Relaxed structures: LiRhO2

In LiRhO2, every Li atom was replaced by K or Rb. Each began in the structure of LiRhO2, and the atoms and the lattice relaxed within its symmetry.

LiRhO2 (R-3m), relaxed in LAK (VASP):
{"group": "R-3m", "cell": {"a": 3.079, "c": 14.31}, "sites": [["Li", "3a", 0, 0, 0], ["O", "6c", 0, 0, 0.2441], ["Rh", "3b", 0, 0, 0.5]]}

LiRhO2 (R-3m), relaxed in LDA (SIESTA):
{"group": "R-3m", "cell": {"a": 3.03, "c": 13.661}, "sites": [["Li", "3a", 0, 0, 0], ["O", "6c", 0, 0, 0.2433], ["Rh", "3b", 0, 0, 0.5]]}

KRhO2 (R-3m), relaxed in r2SCAN (VASP):
{"group": "R-3m", "cell": {"a": 3.2, "c": 17.089}, "sites": [["K", "3a", 0, 0, 0], ["O", "6c", 0, 0, 0.2233], ["Rh", "3b", 0, 0, 0.5]]}

KRhO2 (R-3m), relaxed in LAK (VASP):
{"group": "R-3m", "cell": {"a": 3.236, "c": 17.309}, "sites": [["K", "3a", 0, 0, 0], ["O", "6c", 0, 0, 0.2244], ["Rh", "3b", 0, 0, 0.5]]}

RbRhO2 (R-3m), relaxed in PBEsol (Quantum ESPRESSO):
{"group": "R-3m", "cell": {"a": 3.235, "c": 17.528}, "sites": [["O", "6c", 0, 0, 0.2189], ["Rb", "3a", 0, 0, 0], ["Rh", "3b", 0, 0, 0.5]]}

RbRhO2 (R-3m), relaxed in LAK (VASP):
{"group": "R-3m", "cell": {"a": 3.281, "c": 18.2}, "sites": [["O", "6c", 0, 0, 0.2202], ["Rb", "3a", 0, 0, 0], ["Rh", "3b", 0, 0, 0.5]]}

RbRhO2 (R-3m), relaxed in LDA (SIESTA):
{"group": "R-3m", "cell": {"a": 3.21, "c": 17.262}, "sites": [["O", "6c", 0, 0, 0.2192], ["Rb", "3a", 0, 0, 0], ["Rh", "3b", 0, 0, 0.5]]}
